Computed properties of Lu2MnAlO6 (P4/mmm)

Lu2MnAlO6 was modelled from La2FeAlO6 (P4/mmm; itself made from LaAlO3 by substitution) by replacing Fe by Mn, then replacing La by Lu.

How was it computed?
We optimised the atoms and lattice with plane-wave LDA in VASP, keeping the symmetry. For comparison we relaxed it with the machine-learned potential PET-OMat-S.

Computing times, on virtual CPUs of a shared server
Method | k-points | One run
LDA (VASP) | 8×8×4 | 2.9 min on 2 CPUs
PET-OMat-S | n/a | under 1 s on 1 CPU
One run is the wall time to compute the 10-atom cell from scratch, at fixed geometry with those k-points, plus any analysis of its bands, orbitals and charges, which differs between methods.

A machine-learned potential finds that this structure, once disturbed, distorts and gains at least 355 meV per atom. The density of states is a broadened average over interpolated bands, and can be 20% or more from the value at the Fermi level itself. In a related crystal, the spin moment per atom and density of states at E_F still moved on a denser k-mesh. LDA often misses the gap of magnetic compounds like this one. The formation energy's elemental references include antiferromagnetic fcc Mn. LDA (VASP): With the Lu_3 pseudopotential, Lu's bonds to O and F come out up to about 1% shorter than in all-electron runs with the same functional, and volumes up to 4% smaller. Bulk Lu2MnAlO6 was computed with parallel spins. At its relaxed geometry under LDA, one antiparallel start ends about 175 meV per magnetic atom higher, and no other order was tried.

What does the calculation predict?
Method | Formation energy (eV/atom) | Spin moment per atom (μB) | Volume per atom (Å³) | Density of states at E_F (states/eV per atom)
LDA | −3.150 | 0.21 | 9.56 | 0.21
PET-OMat-S | n/a | n/a | 10.55 | n/a

It has no band gap in LDA, and the states at the Fermi level are mainly Mn d.

What is known of its stability?
At 0 K, PET-OMat-S finds it unstable, with imaginary vibration at the zone centre (down to 160i cm⁻¹).

Where are the atoms?
The crystal is tetragonal (P4/mmm). Its primitive cell in POSCAR format:
Lu2MnAlO6
1.0
3.6199 0 0
0 3.6199 0
0 0 7.2921
O Al Mn Lu
6 1 1 2
Direct
0 0.5 0
0 0 0.2531
0.5 0 0
0 0.5 0.5
0 0 0.7469
0.5 0 0.5
0 0 0.5
0 0 0
0.5 0.5 0.2503
0.5 0.5 0.7497